Relaxed structures: TiVC

Films of TiVC with (100) faces were cut to different thicknesses. Each has the bulk's composition, and bare surfaces. The in-plane lattice was held at the bulk's, and all atoms relaxed.

TiVC (I-4m2), relaxed in r2SCAN+rVV10:
{"group": "I-4m2", "cell": {"a": 4.12, "c": 8.582}, "sites": [["C", "2a", 0, 0, 0], ["C", "2c", 0, 0.5, 0.25], ["Ti", "4f", 0, 0.5, 0.0107], ["V", "4e", 0, 0, 0.2315]]}

The (100) surface of TiVC (I-4m2), 4.1 Å film, relaxed in r2SCAN:
12
Lattice="8.61 0 0 0 4.1261 0 0 0 15.0512" pbc="T T F"
C 6.5 0 6.316
C 4.229 2.063 6.423
Ti 4.438 0 6.476
Ti 8.598 0 6.513
V 2.294 2.063 6.794
V 6.229 2.063 6.798
V 1.924 0 8.253
V 6.599 0 8.257
Ti 4.293 2.063 8.538
C 8.534 0 8.629
Ti 0.133 2.063 8.575
C 2.195 2.063 8.735

The (100) surface of TiVC (I-4m2), 4.1 Å film, relaxed in PBEsol:
12
Lattice="8.5285 0 0 0 4.1024 0 0 0 15.0512" pbc="T T F"
C 6.435 0 6.304
C 4.195 2.051 6.425
Ti 4.387 0 6.481
Ti 8.516 0 6.52
V 2.266 2.051 6.792
V 6.182 2.051 6.775
V 1.918 0 8.277
V 6.531 0 8.259
Ti 4.252 2.051 8.531
C 8.46 0 8.626
Ti 0.122 2.051 8.57
C 2.171 2.051 8.748

The (100) surface of TiVC (I-4m2), 4.1 Å film, relaxed in r2SCAN+rVV10:
12
Lattice="8.5852 0 0 0 4.119 0 0 0 15.0512" pbc="T T F"
C 6.481 0 6.31
C 4.215 2.059 6.419
Ti 4.421 0 6.47
Ti 8.578 0 6.513
V 2.283 2.059 6.794
V 6.216 2.059 6.79
V 1.923 0 8.261
V 6.576 0 8.257
Ti 4.285 2.059 8.538
C 8.508 0 8.633
Ti 0.129 2.059 8.581
C 2.188 2.059 8.741

The (100) surface of TiVC (I-4m2), 6.2 Å film, relaxed in r2SCAN:
18
Lattice="8.61 0 0 0 4.1261 0 0 0 17.1024" pbc="T T F"
C 6.474 0 6.448
C 4.261 2.063 6.352
Ti 4.44 0 6.543
Ti 8.493 0 6.533
V 2.336 2.063 6.684
V 6.256 2.063 6.822
V 2.012 0 8.551
V 6.576 0 8.551
C 8.587 0 8.551
Ti 0.077 2.063 8.551
C 2.187 2.063 8.551
Ti 4.294 2.063 8.551
V 6.256 2.063 10.28
V 2.336 2.063 10.418
Ti 4.44 0 10.559
Ti 8.493 0 10.57
C 6.474 0 10.654
C 4.261 2.063 10.75

The (100) surface of TiVC (I-4m2), 6.2 Å film, relaxed in PBEsol:
18
Lattice="8.5285 0 0 0 4.1024 0 0 0 17.1024" pbc="T T F"
C 4.235 2.051 6.368
C 6.411 0 6.468
Ti 8.422 0 6.54
Ti 4.381 0 6.574
V 2.311 2.051 6.687
V 6.202 2.051 6.825
V 1.994 0 8.551
V 6.517 0 8.551
C 8.507 0 8.551
Ti 0.073 2.051 8.551
C 2.159 2.051 8.551
Ti 4.242 2.051 8.551
V 6.202 2.051 10.277
V 2.311 2.051 10.416
Ti 4.381 0 10.529
C 6.411 0 10.634
Ti 8.422 0 10.562
C 4.235 2.051 10.734

The (100) surface of TiVC (I-4m2), 6.2 Å film, relaxed in r2SCAN+rVV10:
18
Lattice="8.5852 0 0 0 4.119 0 0 0 17.1024" pbc="T T F"
C 6.456 0 6.448
C 4.249 2.059 6.352
Ti 4.422 0 6.547
Ti 8.474 0 6.532
V 2.325 2.059 6.685
V 6.242 2.059 6.822
V 2.01 0 8.551
V 6.554 0 8.551
C 8.563 0 8.551
Ti 0.073 2.059 8.551
C 2.179 2.059 8.551
Ti 4.285 2.059 8.551
V 6.242 2.059 10.28
V 2.325 2.059 10.418
Ti 4.422 0 10.555
Ti 8.474 0 10.57
C 6.456 0 10.654
C 4.249 2.059 10.75

The (100) surface of TiVC (I-4m2), 8.2 Å film, relaxed in r2SCAN:
24
Lattice="8.61 0 0 0 4.1261 0 0 0 19.1537" pbc="T T F"
C 6.458 0 6.395
C 4.239 2.063 6.369
Ti 8.488 0 6.475
Ti 4.421 0 6.581
V 2.314 2.063 6.737
V 6.231 2.063 6.697
V 2.014 0 8.446
C 0.002 0 8.494
V 6.631 0 8.539
Ti 0.1 2.063 8.506
Ti 4.273 2.063 8.571
C 2.183 2.063 8.655
C 6.487 0 10.499
Ti 4.405 0 10.647
Ti 8.578 0 10.583
V 2.326 2.063 10.615
C 4.307 2.063 10.66
V 6.319 2.063 10.708
V 6.619 0 12.417
V 1.926 0 12.457
Ti 0.116 2.063 12.573
Ti 4.183 2.063 12.678
C 8.544 0 12.784
C 2.153 2.063 12.758

The (100) surface of TiVC (I-4m2), 8.2 Å film, relaxed in PBEsol:
24
Lattice="8.5285 0 0 0 4.1024 0 0 0 19.1537" pbc="T T F"
C 6.4 0 6.415
C 4.211 2.051 6.389
Ti 8.427 0 6.494
Ti 4.367 0 6.613
V 2.285 2.051 6.739
V 6.186 2.051 6.695
C 0.002 0 8.503
V 1.995 0 8.493
V 6.56 0 8.535
Ti 0.09 2.051 8.526
Ti 4.227 2.051 8.575
C 2.156 2.051 8.658
C 6.42 0 10.496
Ti 4.354 0 10.627
Ti 8.492 0 10.579
V 2.296 2.051 10.619
C 4.266 2.051 10.651
V 6.259 2.051 10.66
V 6.549 0 12.414
V 1.922 0 12.459
Ti 0.103 2.051 12.541
C 2.136 2.051 12.738
Ti 4.163 2.051 12.66
C 8.476 0 12.765

The (100) surface of TiVC (I-4m2), 8.2 Å film, relaxed in r2SCAN+rVV10:
24
Lattice="8.5852 0 0 0 4.119 0 0 0 19.1537" pbc="T T F"
C 6.442 0 6.396
C 4.227 2.059 6.37
Ti 8.473 0 6.478
Ti 4.404 0 6.586
V 2.301 2.059 6.737
V 6.219 2.059 6.696
C 0.001 0 8.497
V 2.011 0 8.457
V 6.607 0 8.538
Ti 0.095 2.059 8.513
Ti 4.264 2.059 8.571
C 2.175 2.059 8.656
C 6.468 0 10.498
Ti 4.388 0 10.641
Ti 8.556 0 10.583
V 2.315 2.059 10.615
C 4.294 2.059 10.657
V 6.303 2.059 10.697
V 6.594 0 12.417
V 1.927 0 12.458
Ti 0.111 2.059 12.568
Ti 4.18 2.059 12.676
C 8.519 0 12.783
C 2.149 2.059 12.758
